Hexagonal HfTaAlC from first principles

This crystal was modelled from HfMoAlC (P-6m2; itself made from Nb2AlC by substitution) by replacing Mo by Ta.

Method
PBE: plane-wave DFT (GPAW), gave the structure
MACE-MPA-0: machine-learned potential, relaxed for itself

Computing times, on virtual CPUs of a shared server
Method | k-points | One run
PBE (GPAW) | 14×14×3 | 3.5 min on 4 CPUs
r2SCAN (GPAW) | 14×14×3 | 6.4 min on 4 CPUs
MACE-MPA-0 | n/a | under 1 s on 1 CPU
One run is the wall time to compute the 8-atom cell from scratch, at fixed geometry with those k-points, plus any analysis of its bands, orbitals and charges, which differs between methods.

The density of states is a broadened average over interpolated bands, and can be 20% or more from the value at the Fermi level itself. The formation energy's elemental references include diamond-cubic C.

Structure
{"space_group": "P-6m2 (No. 187)", "abc_angstrom": [3.17, 3.17, 14.223], "angles": [90, 90, 120], "sites": [["C", "2g", 0, 0, 0.2418], ["Al", "1d", 0.3333, 0.6667, 0.5], ["Al", "1e", 0.6667, 0.3333, 0], ["Ta", "2h", 0.3333, 0.6667, 0.1556], ["Hf", "2i", 0.6667, 0.3333, 0.3342]]}

Properties
Property | PBE | MACE-MPA-0
Formation energy (eV/atom) | −0.655 | −0.638
Volume per atom (Å³) | 15.47 | 15.44
Bulk modulus (GPa) | n/a | 161
Density of states at E_F (states/eV per atom) | 0.33 | n/a

It has no band gap in PBE, and the states at the Fermi level are mainly Hf d and Ta d.

Stability
At 0 K, MACE-MPA-0 finds no imaginary vibration in a supercell of 32 atoms.